Relaxed structures: NiSi

In NiSi, every Ni atom was replaced by Co or Ru. Each began in the structure of NiSi, and the atoms and the lattice relaxed within its symmetry.

NiSi (Pnma), relaxed in optB88-vdW (CP2K):
{"group": "Pnma", "cell": {"a": 5.217, "b": 3.355, "c": 5.658}, "sites": [["Ni", "4c", 0.0054, 0.25, 0.8096], ["Si", "4c", 0.1828, 0.25, 0.4173]]}

CoSi (Pnma), relaxed in optB88-vdW (CP2K):
{"group": "Pnma", "cell": {"a": 5.276, "b": 2.973, "c": 5.998}, "sites": [["Co", "4c", 0.0028, 0.25, 0.8], ["Si", "4c", 0.1896, 0.25, 0.4389]]}

RuSi (Pnma), relaxed in HSE06 (our DFT code):
{"group": "Pnma", "cell": {"a": 5.766, "b": 2.925, "c": 6.269}, "sites": [["Ru", "4c", 0.0151, 0.25, 0.8044], ["Si", "4c", 0.184, 0.25, 0.4468]]}

RuSi (Pnma), relaxed in optB88-vdW (CP2K):
{"group": "Pnma", "cell": {"a": 5.786, "b": 3.012, "c": 6.371}, "sites": [["Ru", "4c", 0.01, 0.25, 0.8021], ["Si", "4c", 0.1855, 0.25, 0.446]]}

RuSi (Pnma), held on the lattice of NiSi, relaxed in r2SCAN (our DFT code):
{"group": "Pnma", "cell": {"a": 5.136, "b": 3.323, "c": 5.579}, "sites": [["Ru", "4c", 0.0244, 0.25, 0.8162], ["Si", "4c", 0.1591, 0.25, 0.4182]]}

RuSi (Pnma), held on the lattice of NiSi, relaxed in PBEsol (our DFT code):
{"group": "Pnma", "cell": {"a": 5.127, "b": 3.33, "c": 5.533}, "sites": [["Ru", "4c", 0.0267, 0.25, 0.818], ["Si", "4c", 0.1586, 0.25, 0.416]]}

RuSi (Pnma), held on the lattice of NiSi, relaxed in HSE06 (our DFT code):
{"group": "Pnma", "cell": {"a": 5.165, "b": 3.315, "c": 5.512}, "sites": [["Ru", "4c", 0.0263, 0.25, 0.8162], ["Si", "4c", 0.1602, 0.25, 0.4168]]}

RuSi (Pnma), held on the lattice of NiSi, relaxed in optB88-vdW (CP2K):
{"group": "Pnma", "cell": {"a": 5.217, "b": 3.355, "c": 5.66}, "sites": [["Ru", "4c", 0.022, 0.25, 0.8144], ["Si", "4c", 0.1629, 0.25, 0.4191]]}
